Relaxed structures: LaAu2AgAl2

Films of LaAu2AgAl2 were cut with (10-10) or (11-20) faces. Each has the bulk's composition, and bare surfaces. The in-plane lattice was held at the bulk's, and all atoms relaxed.

LaAu2AgAl2 (P-3m1), relaxed in PBEsol:
{"group": "P-3m1", "cell": {"a": 4.419, "c": 7.083}, "sites": [["Ag", "1b", 0, 0, 0.5], ["Al", "2d", "1/3", "2/3", 0.3331], ["Au", "2d", "1/3", "2/3", 0.7211], ["La", "1a", 0, 0, 0]]}

The (10-10) surface of LaAu2AgAl2 (P-3m1), 11.5 Å film, relaxed in r2SCAN:
18
Lattice="4.4329 0 0 0 7.2387 0 0 0 23.206" pbc="T T F"
Al 0 2.582 6.57
Au 0 5.215 6.668
La 2.216 0.045 7.695
Ag 2.216 3.529 7.661
Au 0 2.006 9.091
Al 0 4.776 9.104
Al 2.216 2.466 10.331
Au 2.216 5.278 10.304
La 0 0 11.603
Ag 0 3.619 11.603
Au 2.216 1.96 12.902
Al 2.216 4.773 12.875
Al 0 2.463 14.102
Au 0 5.233 14.115
Ag 2.216 3.71 15.545
La 2.216 7.194 15.511
Au 0 2.024 16.538
Al 0 4.657 16.636

The (10-10) surface of LaAu2AgAl2 (P-3m1), 11.5 Å film, relaxed in PBEsol:
18
Lattice="4.4191 0 0 0 7.0828 0 0 0 23.206" pbc="T T F"
Al 0 2.533 6.574
Au 0 5.141 6.664
La 2.21 0.053 7.714
Ag 2.21 3.481 7.699
Au 0 1.948 9.093
Al 0 4.704 9.106
Al 2.21 2.389 10.34
Au 2.21 5.182 10.304
La 0 0 11.603
Ag 0 3.541 11.603
Au 2.21 1.901 12.902
Al 2.21 4.694 12.866
Al 0 2.379 14.1
Au 0 5.134 14.113
Ag 2.21 3.602 15.507
La 2.21 7.03 15.492
Au 0 1.942 16.542
Al 0 4.549 16.632

The (11-20) surface of LaAu2AgAl2 (P-3m1), 11.0 Å film, relaxed in r2SCAN:
30
Lattice="7.2387 0 0 0 7.678 0 0 0 21.8379" pbc="T T F"
Al 4.597 1.219 6.49
Ag 3.619 3.839 6.453
Al 2.642 6.459 6.49
Au 2.019 1.31 6.557
La 0 3.839 6.582
Au 5.22 6.368 6.557
La 0 0 8.627
Au 5.241 2.542 8.673
Al 2.454 2.583 8.714
Au 1.998 5.136 8.673
Al 4.785 5.095 8.714
Ag 3.619 0 8.842
Au 2.005 1.286 10.919
Al 4.872 1.294 10.919
La 0 3.839 10.919
Ag 3.619 3.839 10.919
Al 2.367 6.384 10.919
Au 5.234 6.392 10.919
Ag 3.619 0 12.996
Al 2.454 2.583 13.124
Al 4.785 5.095 13.124
La 0 0 13.211
Au 5.241 2.542 13.165
Au 1.998 5.136 13.165
Al 4.597 1.219 15.348
Au 2.019 1.31 15.281
La 0 3.839 15.256
Au 5.22 6.368 15.281
Al 2.642 6.459 15.348
Ag 3.619 3.839 15.385

The (11-20) surface of LaAu2AgAl2 (P-3m1), 11.0 Å film, relaxed in PBEsol:
30
Lattice="7.0828 0 0 0 7.6542 0 0 0 21.8379" pbc="T T F"
Al 4.534 1.225 6.495
Au 1.963 1.309 6.549
Ag 3.541 3.827 6.493
Au 5.12 6.345 6.549
Al 2.549 6.429 6.495
La 0 3.827 6.589
La 0 0 8.629
Au 5.147 2.537 8.684
Al 2.377 2.568 8.723
Au 1.936 5.117 8.684
Al 4.706 5.087 8.723
Ag 3.541 0 8.837
Au 1.937 1.278 10.919
Al 4.783 1.288 10.919
La 0 3.827 10.919
Ag 3.541 3.827 10.919
Al 2.3 6.366 10.919
Au 5.146 6.377 10.919
Ag 3.541 0 13.001
Al 2.377 2.568 13.115
Al 4.706 5.087 13.115
La 0 0 13.209
Au 5.147 2.537 13.154
Au 1.936 5.117 13.154
La 0 3.827 15.249
Al 4.534 1.225 15.343
Au 1.963 1.309 15.288
Ag 3.541 3.827 15.345
Au 5.12 6.345 15.288
Al 2.549 6.429 15.343
